Crystal record: Zn2GeTe4 (I-42m)

The starting structure is a calculated one, made by putting other elements into a structure from the Materials Project or the Crystallography Open Database and relaxing it with the learned potential PET-OMat.

How was it computed?
We optimised the atoms and lattice with plane-wave r2SCAN in VASP, keeping the symmetry. We then ran the hybrid HSE06 (VASP) on the result. For comparison we relaxed it with PBEsol (VASP).

Computing times, on virtual CPUs of a shared Intel Xeon server
Method | k-points | One run
r2SCAN (VASP) | 9×9×9 | not given
r2SCAN (GPAW) | 9×9×9 | 16 min on 8 CPUs
PBEsol (VASP) | 9×9×9 | not given
r2SCAN+D3(BJ) (GPAW) | 9×9×9 | 14 min on 6 CPUs
HSE06 (VASP) | 5×5×5 | not given
PBE0 (VASP) | 3×3×3 | not given
One run is the wall time to compute the 7-atom cell from scratch, at fixed geometry with those k-points, plus any analysis of its bands, orbitals and charges, which differs between methods. Semilocal runs correct the energies, forces and stresses of PBE0 (VASP) for a coarse k-mesh, and a single run's time leaves them out.

Spin-orbit coupling is left out of the properties listed below, though the crystal holds Te.

Where are the atoms?
The crystal is tetragonal (I-42m). Its primitive cell in POSCAR format:
Zn2GeTe4
1.0
-3.06 3.06 5.7967
3.06 -3.06 5.7967
3.06 3.06 -5.7967
Zn Ge Te
2 1 4
Direct
0.25 0.75 0.5
0.75 0.25 0.5
0 0 0
0.1391 0.6247 0
0.3753 0.3753 0.5144
0.6247 0.1391 0
0.8609 0.8609 0.4856

What does the calculation predict?
Band gap (eV): r2SCAN gives 0.80, HSE06 gives 1.23, PBEsol gives 0.35
Formation energy (eV/atom): r2SCAN gives −0.333, PBEsol gives −0.206
Volume per atom (Å³): r2SCAN gives 31.02, PBEsol gives 29.72
Harmonic-mean electron mass (m_e): r2SCAN gives 0.470, PBEsol gives 0.402
Harmonic-mean hole mass (m_e): r2SCAN gives 0.35, PBEsol gives 0.21

In r2SCAN the gap is indirect; the valence edge is mainly Te p; the conduction edge is mainly Te p and Ge s. PBE0 typically makes a semiconductor's gap 0.5 eV too wide. The hybrid PBE0 in the program VASP disagrees on the band gap, giving 2.00 eV.

What is known of its stability?
At 0 K, the machine-learned potential PET-OMAD-S finds no imaginary vibration in a supercell of 56 atoms.